Relaxed structures: SrLa2Cu2O6

In SrLa2Cu2O6, every Sr atom was replaced by Ca, Ba or Pb. Each began in the structure of SrLa2Cu2O6, and the atoms and the lattice relaxed within its symmetry.

SrLa2Cu2O6 (I4/mmm), unstable to distortion according to a learned potential, relaxed in PBEsol (Quantum ESPRESSO):
{"group": "I4/mmm", "cell": {"a": 3.823, "c": 19.691}, "sites": [["Cu", "4e", 0, 0, 0.4113], ["La", "4e", 0, 0, 0.1768], ["O", "4e", 0, 0, 0.2941], ["O", "8g", 0, 0.5, 0.0885], ["Sr", "2a", 0, 0, 0]]}

BaLa2Cu2O6 (I4/mmm), held on the lattice of SrLa2Cu2O6, relaxed in PBEsol (Quantum ESPRESSO):
{"group": "I4/mmm", "cell": {"a": 3.823, "c": 19.69}, "sites": [["Ba", "2a", 0, 0, 0], ["Cu", "4e", 0, 0, 0.4046], ["La", "4e", 0, 0, 0.1789], ["O", "4e", 0, 0, 0.2939], ["O", "8g", 0, 0.5, 0.0954]]}
